Ta2CrN3 (P-6)

This crystal was derived from Ta2VN3 (P-6; itself made from TaN by substitution) by replacing V by Cr.

Method
PBEsol: plane-wave DFT (GPAW), gave the structure
PET-OMat-S: machine-learned potential, relaxed for itself
PBE: plane-wave DFT (VASP), relaxed for itself

Computing times, on virtual CPUs of a shared server
Method | k-points | One run
PBEsol (GPAW) | 8×8×12 | 3 min on 8 CPUs
PBE (VASP) | 8×8×12 | not given
TPSS (VASP) | 8×8×12 | not given
HSE06 (VASP) | 4×4×7 | not given
PET-OMat-S | n/a | under 1 s on 1 CPU
One run is the wall time to compute the 6-atom cell from scratch, at fixed geometry with those k-points, plus any analysis of its bands, orbitals and charges, which differs between methods.

The density of states is a broadened average over interpolated bands, and can be 20% or more from the value at the Fermi level itself. The spins were started parallel, and another order may lie lower.

Structure
The crystal is hexagonal (P-6). Its primitive cell in extended XYZ format, in Å:
6
Lattice="4.3785 2.5279 0 -4.3785 2.5279 0 0 0 2.8317" pbc="T T T"
N -1.153 0.971 0
N -2.961 3.041 0
N -0.264 3.572 0
Cr 0 0 1.416
Ta 1.459 2.528 0
Ta -1.459 2.528 1.416

Stability
At 0 K, PET-OMat-S finds no imaginary vibration in a supercell of 48 atoms.

Properties
Property | PBEsol | PET-OMat-S | PBE
Formation energy (eV/atom) | n/a | −0.774 | −0.778
Spin moment per atom (μB) | 0.19 | n/a | 0.20
Volume per atom (Å³) | 10.45 | 10.69 | 10.80
Bulk modulus (GPa) | n/a | 275 | n/a
Density of states at E_F (states/eV per atom) | 0.36 | n/a | 0.39

It has no band gap in PBEsol, and the states at the Fermi level are mainly Cr d and Ta d.